Relaxed structures: Y4BiSb3

Hydrostatic pressure was applied to Y4BiSb3. The atoms and the lattice relaxed at each pressure.

Y4BiSb3 (Cmmm), at 1 GPa, relaxed in r2SCAN (VASP):
{"group": "Cmmm", "cell": {"a": 8.782, "b": 12.414, "c": 4.385}, "sites": [["Bi", "2d", 0, 0, 0.5], ["Sb", "2c", 0, 0.5, 0.5], ["Sb", "4e", 0.25, 0.25, 0], ["Y", "4g", 0.2468, 0.5, 0], ["Y", "4j", 0, 0.2516, 0.5]]}

Y4BiSb3 (Cmmm), at 1 GPa, relaxed in PBEsol (VASP):
{"group": "Cmmm", "cell": {"a": 8.654, "b": 12.234, "c": 4.323}, "sites": [["Bi", "2d", 0, 0, 0.5], ["Sb", "2c", 0, 0.5, 0.5], ["Sb", "4e", 0.25, 0.25, 0], ["Y", "4g", 0.2463, 0.5, 0], ["Y", "4j", 0, 0.2518, 0.5]]}

Y4BiSb3 (Cmmm), at 2 GPa, relaxed in r2SCAN (VASP):
{"group": "Cmmm", "cell": {"a": 8.739, "b": 12.354, "c": 4.363}, "sites": [["Bi", "2d", 0, 0, 0.5], ["Sb", "2c", 0, 0.5, 0.5], ["Sb", "4e", 0.25, 0.25, 0], ["Y", "4g", 0.2468, 0.5, 0], ["Y", "4j", 0, 0.2516, 0.5]]}

Y4BiSb3 (Cmmm), at 2 GPa, relaxed in PBEsol (VASP):
{"group": "Cmmm", "cell": {"a": 8.613, "b": 12.175, "c": 4.303}, "sites": [["Bi", "2d", 0, 0, 0.5], ["Sb", "2c", 0, 0.5, 0.5], ["Sb", "4e", 0.25, 0.25, 0], ["Y", "4g", 0.2463, 0.5, 0], ["Y", "4j", 0, 0.2518, 0.5]]}

Y4BiSb3 (Cmmm), at 4 GPa, relaxed in r2SCAN (VASP):
{"group": "Cmmm", "cell": {"a": 8.66, "b": 12.242, "c": 4.324}, "sites": [["Bi", "2d", 0, 0, 0.5], ["Sb", "2c", 0, 0.5, 0.5], ["Sb", "4e", 0.25, 0.25, 0], ["Y", "4g", 0.2468, 0.5, 0], ["Y", "4j", 0, 0.2516, 0.5]]}

Y4BiSb3 (Cmmm), at 4 GPa, relaxed in PBEsol (VASP):
{"group": "Cmmm", "cell": {"a": 8.537, "b": 12.068, "c": 4.265}, "sites": [["Bi", "2d", 0, 0, 0.5], ["Sb", "2c", 0, 0.5, 0.5], ["Sb", "4e", 0.25, 0.25, 0], ["Y", "4g", 0.2463, 0.5, 0], ["Y", "4j", 0, 0.2518, 0.5]]}
